Relaxed structures: BaSrBiSbO6

In BaSrBiSbO6, every Ba atom was replaced by Pb or Ra. Each began in the structure of BaSrBiSbO6, and the atoms and the lattice relaxed within its symmetry.

BaSrBiSbO6 (F-43m), unstable to distortion according to a learned potential, relaxed in HSE06 (VASP):
{"group": "F-43m", "cell": {"a": 8.517}, "sites": [["Ba", "4a", 0, 0, 0], ["Bi", "4c", 0.25, 0.25, 0.25], ["O", "24g", 0.0173, 0.25, 0.75], ["Sb", "4d", 0.25, 0.25, 0.75], ["Sr", "4b", 0, 0, 0.5]]}

BaSrBiSbO6 (F-43m), unstable to distortion according to a learned potential, relaxed in PBEsol (VASP):
{"group": "F-43m", "cell": {"a": 8.512}, "sites": [["Ba", "4a", 0, 0, 0], ["Bi", "4c", 0.25, 0.25, 0.25], ["O", "24g", 0.0161, 0.25, 0.75], ["Sb", "4d", 0.25, 0.25, 0.75], ["Sr", "4b", 0, 0, 0.5]]}

BaSrBiSbO6 (F-43m), unstable to distortion according to a learned potential, relaxed in r2SCAN (VASP):
{"group": "F-43m", "cell": {"a": 8.528}, "sites": [["Ba", "4a", 0, 0, 0], ["Bi", "4c", 0.25, 0.25, 0.25], ["O", "24g", 0.0174, 0.25, 0.75], ["Sb", "4d", 0.25, 0.25, 0.75], ["Sr", "4b", 0, 0, 0.5]]}

BaSrBiSbO6 (F-43m), unstable to distortion according to a learned potential, relaxed in AM05 (Quantum ESPRESSO):
{"group": "F-43m", "cell": {"a": 8.543}, "sites": [["Ba", "4a", 0, 0, 0], ["Bi", "4c", 0.25, 0.25, 0.25], ["O", "24g", 0.0162, 0.25, 0.75], ["Sb", "4d", 0.25, 0.25, 0.75], ["Sr", "4b", 0, 0, 0.5]]}

BaSrBiSbO6 (F-43m), unstable to distortion according to a learned potential, relaxed in MS-PBEl (VASP):
{"group": "F-43m", "cell": {"a": 8.596}, "sites": [["Ba", "4a", 0, 0, 0], ["Bi", "4c", 0.25, 0.25, 0.25], ["O", "24g", 0.0168, 0.25, 0.75], ["Sb", "4d", 0.25, 0.25, 0.75], ["Sr", "4b", 0, 0, 0.5]]}

BaSrBiSbO6 (F-43m), unstable to distortion according to a learned potential, relaxed in r2SCAN50 (VASP):
{"group": "F-43m", "cell": {"a": 8.428}, "sites": [["Ba", "4a", 0, 0, 0], ["Bi", "4c", 0.25, 0.25, 0.25], ["O", "24g", 0.0183, 0.25, 0.75], ["Sb", "4d", 0.25, 0.25, 0.75], ["Sr", "4b", 0, 0, 0.5]]}

BaSrBiSbO6 (F-43m), unstable to distortion according to a learned potential, relaxed in vdW-DF-cx (SIESTA):
{"group": "F-43m", "cell": {"a": 8.601}, "sites": [["Ba", "4a", 0, 0, 0], ["Bi", "4c", 0.25, 0.25, 0.25], ["O", "24g", 0.0151, 0.25, 0.75], ["Sb", "4d", 0.25, 0.25, 0.75], ["Sr", "4b", 0, 0, 0.5]]}

PbSrBiSbO6 (F-43m), relaxed in PBEsol (VASP):
{"group": "F-43m", "cell": {"a": 8.471}, "sites": [["Bi", "4c", 0.25, 0.25, 0.25], ["O", "24g", 0.0159, 0.25, 0.75], ["Pb", "4a", 0, 0, 0], ["Sb", "4d", 0.25, 0.25, 0.75], ["Sr", "4b", 0, 0, 0.5]]}

PbSrBiSbO6 (F-43m), relaxed in r2SCAN (VASP):
{"group": "F-43m", "cell": {"a": 8.484}, "sites": [["Bi", "4c", 0.25, 0.25, 0.25], ["O", "24g", 0.0172, 0.25, 0.75], ["Pb", "4a", 0, 0, 0], ["Sb", "4d", 0.25, 0.25, 0.75], ["Sr", "4b", 0, 0, 0.5]]}

PbSrBiSbO6 (F-43m), relaxed in AM05 (Quantum ESPRESSO):
{"group": "F-43m", "cell": {"a": 8.494}, "sites": [["Bi", "4c", 0.25, 0.25, 0.25], ["O", "24g", 0.016, 0.25, 0.75], ["Pb", "4a", 0, 0, 0], ["Sb", "4d", 0.25, 0.25, 0.75], ["Sr", "4b", 0, 0, 0.5]]}

PbSrBiSbO6 (F-43m), relaxed in MS-PBEl (VASP):
{"group": "F-43m", "cell": {"a": 8.544}, "sites": [["Bi", "4c", 0.25, 0.25, 0.25], ["O", "24g", 0.0166, 0.25, 0.75], ["Pb", "4a", 0, 0, 0], ["Sb", "4d", 0.25, 0.25, 0.75], ["Sr", "4b", 0, 0, 0.5]]}

PbSrBiSbO6 (F-43m), relaxed in r2SCAN50 (VASP):
{"group": "F-43m", "cell": {"a": 8.384}, "sites": [["Bi", "4c", 0.25, 0.25, 0.25], ["O", "24g", 0.018, 0.25, 0.75], ["Pb", "4a", 0, 0, 0], ["Sb", "4d", 0.25, 0.25, 0.75], ["Sr", "4b", 0, 0, 0.5]]}

PbSrBiSbO6 (F-43m), relaxed in vdW-DF-cx (SIESTA):
{"group": "F-43m", "cell": {"a": 8.562}, "sites": [["Bi", "4c", 0.25, 0.25, 0.25], ["O", "24g", 0.015, 0.25, 0.75], ["Pb", "4a", 0, 0, 0], ["Sb", "4d", 0.25, 0.25, 0.75], ["Sr", "4b", 0, 0, 0.5]]}

RaSrBiSbO6 (F-43m), relaxed in PBEsol (VASP):
{"group": "F-43m", "cell": {"a": 8.55}, "sites": [["Bi", "4c", 0.25, 0.25, 0.25], ["O", "24g", 0.0164, 0.25, 0.75], ["Ra", "4a", 0, 0, 0], ["Sb", "4d", 0.25, 0.25, 0.75], ["Sr", "4b", 0, 0, 0.5]]}

RaSrBiSbO6 (F-43m), relaxed in r2SCAN (VASP):
{"group": "F-43m", "cell": {"a": 8.572}, "sites": [["Bi", "4c", 0.25, 0.25, 0.25], ["O", "24g", 0.0177, 0.25, 0.75], ["Ra", "4a", 0, 0, 0], ["Sb", "4d", 0.25, 0.25, 0.75], ["Sr", "4b", 0, 0, 0.5]]}

RaSrBiSbO6 (F-43m), relaxed in MS-PBEl (VASP):
{"group": "F-43m", "cell": {"a": 8.631}, "sites": [["Bi", "4c", 0.25, 0.25, 0.25], ["O", "24g", 0.0171, 0.25, 0.75], ["Ra", "4a", 0, 0, 0], ["Sb", "4d", 0.25, 0.25, 0.75], ["Sr", "4b", 0, 0, 0.5]]}

RaSrBiSbO6 (F-43m), relaxed in r2SCAN50 (VASP):
{"group": "F-43m", "cell": {"a": 8.468}, "sites": [["Bi", "4c", 0.25, 0.25, 0.25], ["O", "24g", 0.0186, 0.25, 0.75], ["Ra", "4a", 0, 0, 0], ["Sb", "4d", 0.25, 0.25, 0.75], ["Sr", "4b", 0, 0, 0.5]]}

PbSrBiSbO6 (F-43m), held on the lattice of BaSrBiSbO6, relaxed in HSE06 (VASP):
{"group": "F-43m", "cell": {"a": 8.518}, "sites": [["Bi", "4c", 0.25, 0.25, 0.25], ["O", "24g", 0.0173, 0.25, 0.75], ["Pb", "4a", 0, 0, 0], ["Sb", "4d", 0.25, 0.25, 0.75], ["Sr", "4b", 0, 0, 0.5]]}

PbSrBiSbO6 (F-43m), held on the lattice of BaSrBiSbO6, relaxed in PBEsol (VASP):
{"group": "F-43m", "cell": {"a": 8.512}, "sites": [["Bi", "4c", 0.25, 0.25, 0.25], ["O", "24g", 0.0162, 0.25, 0.75], ["Pb", "4a", 0, 0, 0], ["Sb", "4d", 0.25, 0.25, 0.75], ["Sr", "4b", 0, 0, 0.5]]}

PbSrBiSbO6 (F-43m), held on the lattice of BaSrBiSbO6, relaxed in r2SCAN (VASP):
{"group": "F-43m", "cell": {"a": 8.529}, "sites": [["Bi", "4c", 0.25, 0.25, 0.25], ["O", "24g", 0.0174, 0.25, 0.75], ["Pb", "4a", 0, 0, 0], ["Sb", "4d", 0.25, 0.25, 0.75], ["Sr", "4b", 0, 0, 0.5]]}

PbSrBiSbO6 (F-43m), held on the lattice of BaSrBiSbO6, relaxed in MS-PBEl (VASP):
{"group": "F-43m", "cell": {"a": 8.596}, "sites": [["Bi", "4c", 0.25, 0.25, 0.25], ["O", "24g", 0.0169, 0.25, 0.75], ["Pb", "4a", 0, 0, 0], ["Sb", "4d", 0.25, 0.25, 0.75], ["Sr", "4b", 0, 0, 0.5]]}

PbSrBiSbO6 (F-43m), held on the lattice of BaSrBiSbO6, relaxed in r2SCAN50 (VASP):
{"group": "F-43m", "cell": {"a": 8.429}, "sites": [["Bi", "4c", 0.25, 0.25, 0.25], ["O", "24g", 0.0183, 0.25, 0.75], ["Pb", "4a", 0, 0, 0], ["Sb", "4d", 0.25, 0.25, 0.75], ["Sr", "4b", 0, 0, 0.5]]}
